Orthorhombic SrZnPd4 from first principles

This crystal was derived from SrPt5 (P6/mmm) by replacing Pt by Zn, then replacing 80% of the Zn by Pd in an ordered pattern.

Our DFT code relaxed the cell in r2SCAN, with our DFT code's soft PAW datasets, plane waves to 500 eV, Gaussian smearing of 0.1 eV. A copy was also relaxed with the hybrid HSE06 (our DFT code), PBEsol (our DFT code) and the machine-learned potential SevenNet-l3i5.

Computing times, on virtual CPUs of a shared AMD EPYC server
Method | k-points | One run
r2SCAN (our DFT code) | 8×8×9 | 72 s on 1 CPU
r2SCAN (VASP) | 8×8×9 | not given
PBEsol (our DFT code) | 8×8×9 | 41 s on 1 CPU
r2SCAN+SOC (our DFT code) | 8×8×9 | 66 s on 2 CPUs
HSE06 (our DFT code) | 7×7×7 | 40 s on 6 CPUs
SevenNet-l3i5 | n/a | under 1 s on 1 CPU
One run is the wall time to compute the 6-atom cell from scratch, at fixed geometry with those k-points, plus any analysis of its bands, orbitals and charges, which differs between methods.

HSE06 tends to make a metal's bands too wide and its moments too large, so a GGA is often nearer to measurement. The density of states is a broadened average over interpolated bands, and can be 20% or more from the value at the Fermi level itself.

The crystal is orthorhombic (Cmmm). Its primitive cell in fractional coordinates:
a, b, c = 5.258, 5.258, 4.407 Å; α, β, γ = 90°, 90°, 116.14°
Sr 0 0 0
Pd 0.3398 0.6602 0
Pd 0.6602 0.3398 0
Pd 0.5 0 0.5
Pd 0 0.5 0.5
Zn 0.5 0.5 0.5

Formation energy (eV/atom): r2SCAN gives −0.575, HSE06 gives −0.680, PBEsol gives −0.516, SevenNet-l3i5 gives −0.543
Volume per atom (Å³): r2SCAN gives 18.23, HSE06 gives 18.50, PBEsol gives 17.78, SevenNet-l3i5 gives 18.90
Bulk modulus (GPa): HSE06 gives 100, PBEsol gives 119, SevenNet-l3i5 gives 99
Density of states within 0.4 eV of E_F (states/eV per atom): r2SCAN gives 0.45, HSE06 gives 0.30, PBEsol gives 0.50
Shear modulus (GPa): HSE06 gives 42, PBEsol gives 48, SevenNet-l3i5 gives 35
Debye temperature from elasticity (K): HSE06 gives 276, PBEsol gives 295, SevenNet-l3i5 gives 257

It has no band gap in r2SCAN, and the states at the Fermi level are mainly Pd d. It has none in HSE06 either. VdW-DF2 in the program VASP disagrees on the volume per atom, giving 20.59 Å³.

At 0 K, r2SCAN finds no imaginary vibration at the zone centre.